Relaxed structures: Sr2ScVO6

One point defect at a time was put into Sr2ScVO6: O vacancy (6-fold site); Sr vacancy; Sc-on-Sr antisite. The perfect cell has 30 atoms. Its lattice was held, and the atoms relaxed.

A neutral O vacancy (6-fold site) in Sr2ScVO6 (I4/m), 30-atom cell, spin-polarized, relaxed in PBE:
29
Lattice="0 5.5866 0 5.5866 0 0 2.7933 2.7933 -11.9737" pbc="T T T"
Sc 5.583 5.581 -11.848
O 7.08 6.995 -11.767
O 2.981 2.957 -10.089
Sr 5.615 2.769 -9.971
Sr 2.779 5.595 -9.958
O 5.426 5.444 -9.816
Sc 2.808 2.8 -8.175
O 6.944 6.94 -8.084
O 6.937 4.194 -7.865
V 5.568 5.566 -7.893
O 4.197 6.932 -7.839
O 4.211 4.208 -7.654
O 5.757 5.739 -6.058
Sr 5.558 2.767 -6.031
Sr 2.767 5.558 -6.034
O 4.064 4.072 -4.361
O 4.025 1.484 -4.259
O 1.476 4.029 -4.222
Sc 5.562 5.57 -4.048
O 1.47 1.471 -3.868
V 2.807 2.806 -3.784
O 2.977 2.951 -2.077
O 5.407 5.429 -2.017
Sr 5.61 2.804 -1.885
Sr 2.779 5.618 -1.887
O 1.316 1.384 -0.261
O 1.386 4.278 -0.069
V 5.587 5.586 -0.059
O 4.204 1.302 -0.029

A neutral Sc-on-Sr antisite in Sr2ScVO6 (I4/m), 30-atom cell, spin-polarized, relaxed in PBE:
30
Lattice="0 5.5866 0 5.5866 0 0 2.7933 2.7933 -11.9737" pbc="T T T"
V 8.349 8.32 -11.951
O 6.857 4.024 -11.649
O 3.744 4.482 -11.433
Sc 7.869 5.586 -10.238
Sr 5.534 2.778 -9.992
O 2.786 7.685 -10.026
O 5.778 5.895 -9.881
O 7.442 4.542 -8.488
Sc 2.769 2.796 -8.064
O 4.641 4.088 -8.112
V 5.545 5.642 -7.966
O 4.22 6.76 -7.784
O 6.819 7.118 -7.716
O 5.76 5.3 -6.117
Sr 2.705 5.622 -6.035
Sr 5.526 2.783 -5.935
O 2.822 3.048 -5.915
O 4.094 1.412 -4.162
O 1.429 1.481 -4.173
V 2.761 2.795 -4.044
Sc 5.583 5.576 -3.987
O 1.495 4.14 -3.811
O 4.172 4.069 -3.805
Sr 2.859 5.563 -2.095
O 2.701 2.521 -2.023
Sr 5.541 2.774 -2.046
O 5.53 5.844 -1.851
O 1.531 4.597 -0.179
O 4.387 4.057 -0.144
Sc 2.636 2.776 -0.003
